Relaxed structures: Co3NiSi8

One point defect at a time was put into Co3NiSi8: Si vacancy (next to 3 Co, 1 Ni and 6 Si); Co vacancy (site 2 of 2). The perfect cell has 24 atoms. Its lattice was held, and the atoms relaxed.

A neutral Si vacancy (next to 3 Co, 1 Ni and 6 Si) in Co3NiSi8 (Pmmm), 24-atom cell, relaxed in PBE (VASP):
23
Lattice="-3.7942 5.3819 0 -3.7942 -5.3819 0 3.7942 0 7.5776" pbc="T T T"
Si -5.682 -1.37 0.033
Si -1.906 -1.37 0.033
Ni -3.794 0.005 0.06
Co -1.895 -2.753 1.885
Si 0 1.315 1.851
Co -1.899 2.629 1.885
Si -3.794 4.008 1.887
Si -3.794 -1.379 1.958
Si -3.794 1.305 2.012
Co 0 0.009 3.734
Si -1.9 -4.028 3.826
Si -1.885 -1.361 3.759
Si -1.894 1.354 3.826
Si -1.909 4.021 3.759
Co -3.794 -0.033 3.896
Si 0 -3.912 5.651
Co -1.936 -2.607 5.69
Si 0 -1.297 5.658
Si 0 1.355 5.652
Co -1.858 2.775 5.69
Ni -3.794 -0.035 7.448
Si -1.897 1.365 7.541
Si 1.897 1.365 7.541

A neutral Co vacancy (site 2 of 2) in Co3NiSi8 (Pmmm), 24-atom cell, relaxed in PBE (VASP):
{"group": "Fmm2", "cell": {"a": 7.588, "b": 10.764, "c": 15.155}, "sites": [["Co", "4a", 0, 0, 0.1237], ["Co", "4a", 0, 0, 0.3834], ["Co", "4a", 0, 0, 0.8696], ["Co", "8b", 0.25, 0.25, 0.2467], ["Ni", "8b", 0.25, 0.25, 0.0017], ["Si", "8c", 0, 0.1222, 0.997], ["Si", "8c", 0, 0.1228, 0.5071], ["Si", "8c", 0, 0.1229, 0.252], ["Si", "8c", 0, 0.1255, 0.7471], ["Si", "16e", 0.2415, 0.1176, 0.6262], ["Si", "16e", 0.2498, 0.1254, 0.3728]]}
